Relaxed structures: MgBeZn4Se6

In MgBeZn4Se6, every Se atom was replaced by S or Te. Each began in the structure of MgBeZn4Se6, and the atoms and the lattice relaxed within its symmetry.

MgBeZn4Se6 (P3m1), relaxed in PBEsol+U (VASP):
{"group": "P3m1", "cell": {"a": 3.924, "c": 19.38}, "sites": [["Be", "1a", 0, 0, 0.9923], ["Mg", "1b", "1/3", "2/3", 0.1592], ["Se", "1a", 0, 0, 0.379], ["Se", "1a", 0, 0, 0.878], ["Se", "1b", "1/3", "2/3", 0.0259], ["Se", "1b", "1/3", "2/3", 0.5454], ["Se", "1c", "2/3", "1/3", 0.2131], ["Se", "1c", "2/3", "1/3", 0.7118], ["Zn", "1a", 0, 0, 0.5031], ["Zn", "1b", "1/3", "2/3", 0.6695], ["Zn", "1c", "2/3", "1/3", 0.3369], ["Zn", "1c", "2/3", "1/3", 0.8359]]}

MgBeZn4S6 (P3m1), relaxed in PBEsol (our DFT code):
{"group": "P3m1", "cell": {"a": 3.759, "c": 18.531}, "sites": [["Be", "1a", 0, 0, 0.9929], ["Mg", "1b", "1/3", "2/3", 0.158], ["S", "1a", 0, 0, 0.3779], ["S", "1a", 0, 0, 0.8808], ["S", "1b", "1/3", "2/3", 0.0255], ["S", "1b", "1/3", "2/3", 0.5456], ["S", "1c", "2/3", "1/3", 0.2103], ["S", "1c", "2/3", "1/3", 0.7134], ["Zn", "1a", 0, 0, 0.5025], ["Zn", "1b", "1/3", "2/3", 0.6703], ["Zn", "1c", "2/3", "1/3", 0.3348], ["Zn", "1c", "2/3", "1/3", 0.838]]}

MgBeZn4S6 (P3m1), relaxed in PBEsol+U (VASP):
{"group": "P3m1", "cell": {"a": 3.718, "c": 18.361}, "sites": [["Be", "1a", 0, 0, 0.9916], ["Mg", "1b", "1/3", "2/3", 0.1589], ["S", "1a", 0, 0, 0.3792], ["S", "1a", 0, 0, 0.8781], ["S", "1b", "1/3", "2/3", 0.0253], ["S", "1b", "1/3", "2/3", 0.5456], ["S", "1c", "2/3", "1/3", 0.2133], ["S", "1c", "2/3", "1/3", 0.712], ["Zn", "1a", 0, 0, 0.5033], ["Zn", "1b", "1/3", "2/3", 0.6697], ["Zn", "1c", "2/3", "1/3", 0.337], ["Zn", "1c", "2/3", "1/3", 0.836]]}

MgBeZn4S6 (P3m1), relaxed in MS0 (VASP):
{"group": "P3m1", "cell": {"a": 3.784, "c": 18.643}, "sites": [["Be", "1a", 0, 0, 0.9923], ["Mg", "1b", "1/3", "2/3", 0.158], ["S", "1a", 0, 0, 0.3778], ["S", "1a", 0, 0, 0.8809], ["S", "1b", "1/3", "2/3", 0.026], ["S", "1b", "1/3", "2/3", 0.546], ["S", "1c", "2/3", "1/3", 0.2086], ["S", "1c", "2/3", "1/3", 0.7135], ["Zn", "1a", 0, 0, 0.5033], ["Zn", "1b", "1/3", "2/3", 0.671], ["Zn", "1c", "2/3", "1/3", 0.3344], ["Zn", "1c", "2/3", "1/3", 0.8382]]}

MgBeZn4Te6 (P3m1), relaxed in PBEsol (our DFT code):
{"group": "P3m1", "cell": {"a": 4.27, "c": 21.095}, "sites": [["Be", "1a", 0, 0, 0.9929], ["Mg", "1b", "1/3", "2/3", 0.1589], ["Te", "1a", 0, 0, 0.3788], ["Te", "1a", 0, 0, 0.878], ["Te", "1b", "1/3", "2/3", 0.0262], ["Te", "1b", "1/3", "2/3", 0.5453], ["Te", "1c", "2/3", "1/3", 0.2127], ["Te", "1c", "2/3", "1/3", 0.7117], ["Zn", "1a", 0, 0, 0.5031], ["Zn", "1b", "1/3", "2/3", 0.6695], ["Zn", "1c", "2/3", "1/3", 0.3369], ["Zn", "1c", "2/3", "1/3", 0.8359]]}

MgBeZn4Te6 (P3m1), relaxed in PBEsol+U (VASP):
{"group": "P3m1", "cell": {"a": 4.251, "c": 21.027}, "sites": [["Be", "1a", 0, 0, 0.9923], ["Mg", "1b", "1/3", "2/3", 0.1594], ["Te", "1a", 0, 0, 0.3795], ["Te", "1a", 0, 0, 0.8768], ["Te", "1b", "1/3", "2/3", 0.0263], ["Te", "1b", "1/3", "2/3", 0.5452], ["Te", "1c", "2/3", "1/3", 0.2143], ["Te", "1c", "2/3", "1/3", 0.711], ["Zn", "1a", 0, 0, 0.5033], ["Zn", "1b", "1/3", "2/3", 0.6692], ["Zn", "1c", "2/3", "1/3", 0.3379], ["Zn", "1c", "2/3", "1/3", 0.8349]]}

MgBeZn4S6 (P3m1), held on the lattice of MgBeZn4Se6, relaxed in r2SCAN (our DFT code):
{"group": "P3m1", "cell": {"a": 3.979, "c": 19.59}, "sites": [["Be", "1a", 0, 0, 0.9906], ["Mg", "1b", "1/3", "2/3", 0.1607], ["S", "1a", 0, 0, 0.3777], ["S", "1a", 0, 0, 0.8801], ["S", "1b", "1/3", "2/3", 0.0269], ["S", "1b", "1/3", "2/3", 0.5453], ["S", "1c", "2/3", "1/3", 0.2101], ["S", "1c", "2/3", "1/3", 0.713], ["Zn", "1a", 0, 0, 0.5026], ["Zn", "1b", "1/3", "2/3", 0.6702], ["Zn", "1c", "2/3", "1/3", 0.3349], ["Zn", "1c", "2/3", "1/3", 0.8379]]}

MgBeZn4S6 (P3m1), held on the lattice of MgBeZn4Se6, relaxed in PBEsol (our DFT code):
{"group": "P3m1", "cell": {"a": 3.956, "c": 19.506}, "sites": [["Be", "1a", 0, 0, 0.9903], ["Mg", "1b", "1/3", "2/3", 0.1605], ["S", "1a", 0, 0, 0.3782], ["S", "1a", 0, 0, 0.8796], ["S", "1b", "1/3", "2/3", 0.0258], ["S", "1b", "1/3", "2/3", 0.5455], ["S", "1c", "2/3", "1/3", 0.2111], ["S", "1c", "2/3", "1/3", 0.7128], ["Zn", "1a", 0, 0, 0.5029], ["Zn", "1b", "1/3", "2/3", 0.6702], ["Zn", "1c", "2/3", "1/3", 0.3356], ["Zn", "1c", "2/3", "1/3", 0.8375]]}

MgBeZn4S6 (P3m1), held on the lattice of MgBeZn4Se6, relaxed in PBEsol+U (VASP):
{"group": "P3m1", "cell": {"a": 3.924, "c": 19.379}, "sites": [["Be", "1a", 0, 0, 0.9894], ["Mg", "1b", "1/3", "2/3", 0.1615], ["S", "1a", 0, 0, 0.3793], ["S", "1a", 0, 0, 0.8775], ["S", "1b", "1/3", "2/3", 0.0257], ["S", "1b", "1/3", "2/3", 0.5455], ["S", "1c", "2/3", "1/3", 0.2135], ["S", "1c", "2/3", "1/3", 0.7117], ["Zn", "1a", 0, 0, 0.5034], ["Zn", "1b", "1/3", "2/3", 0.6695], ["Zn", "1c", "2/3", "1/3", 0.3372], ["Zn", "1c", "2/3", "1/3", 0.8358]]}
